Relaxed structures: NiGe

Films of NiGe with (010) faces were cut to different thicknesses. Each has the bulk's composition, and bare surfaces. The in-plane lattice was held at the bulk's, and all atoms relaxed.

The (010) surface of NiGe (Pnma), 3.4 Å film, relaxed in LDA (VASP):
8
Lattice="5.6926 0 0 0 5.2725 0 0 0 14.7038" pbc="T T F"
Ge 2.846 1.318 6.068
Ge 0 3.954 6.068
Ni 1.423 0 7.352
Ni 4.269 0 7.352
Ni 1.423 2.636 7.352
Ni 4.269 2.636 7.352
Ge 0 1.318 8.636
Ge 2.847 3.954 8.636

The (010) surface of NiGe (Pnma), 6.8 Å film, relaxed in LDA (VASP):
16
Lattice="5.6926 0 0 0 5.2725 0 0 0 18.1115" pbc="T T F"
Ge 2.442 0.936 6.489
Ge 0.404 3.572 6.489
Ni 4.594 0.047 6.679
Ni 3.945 2.683 6.679
Ni 1.747 2.581 8.133
Ni 1.099 5.218 8.133
Ge 5.207 1.612 8.255
Ge 3.332 4.248 8.255
Ge 2.361 1.025 9.856
Ge 0.486 3.661 9.856
Ni 4.593 0.055 9.979
Ni 3.945 2.691 9.979
Ni 1.748 2.59 11.433
Ni 1.098 5.226 11.433
Ge 5.288 1.7 11.622
Ge 3.251 4.337 11.622
